Relaxed structures: GeSi2O6

One point defect at a time was put into GeSi2O6: Si vacancy; Ge vacancy. The perfect cell has 36 atoms. Its lattice was held, and the atoms relaxed.

A neutral Si vacancy in GeSi2O6 (C2), 36-atom cell, spin-polarized, relaxed in PBEsol (GPAW):
35
Lattice="-0.031 4.9219 5.5219 -0.031 -4.9219 5.5219 8.6566 0 -0.049" pbc="T T T"
O 3.314 0.917 1.239
Si 6.598 -1.163 1.879
O 2.508 -2.07 2.324
O 6.808 0.369 2.399
O 1.897 0.427 2.902
O 6.157 -2.091 3.153
Si 2.024 -1.12 3.563
Si 6.322 1.323 3.633
O 0.626 -1.677 4.229
O 4.853 0.877 4.182
O 0.48 3.291 4.171
O 3.117 -1.181 4.778
O 3.034 3.625 4.791
O 7.375 1.196 4.883
O 7.428 -3.66 4.961
Ge 4.36 -0.178 5.499
Ge 8.619 2.283 5.468
Ge 0.127 -2.682 5.614
Ge 4.142 4.747 5.576
O 1.231 -4.041 6.123
O 5.649 -1.202 6.108
O 1.263 1.235 6.07
O 5.38 3.7 6.269
O 8.175 -1.606 6.827
O 3.777 0.788 6.849
O 8.003 3.263 6.789
Si 2.311 1.318 7.325
Si 6.702 -1.125 7.369
O 2.344 -1.747 7.659
O 6.801 0.381 8.002
O 6.173 -2.078 8.59
O 1.739 0.442 8.604
Si 1.894 -1.121 9.121
Si 6.304 1.314 9.263
O 4.839 0.845 9.846
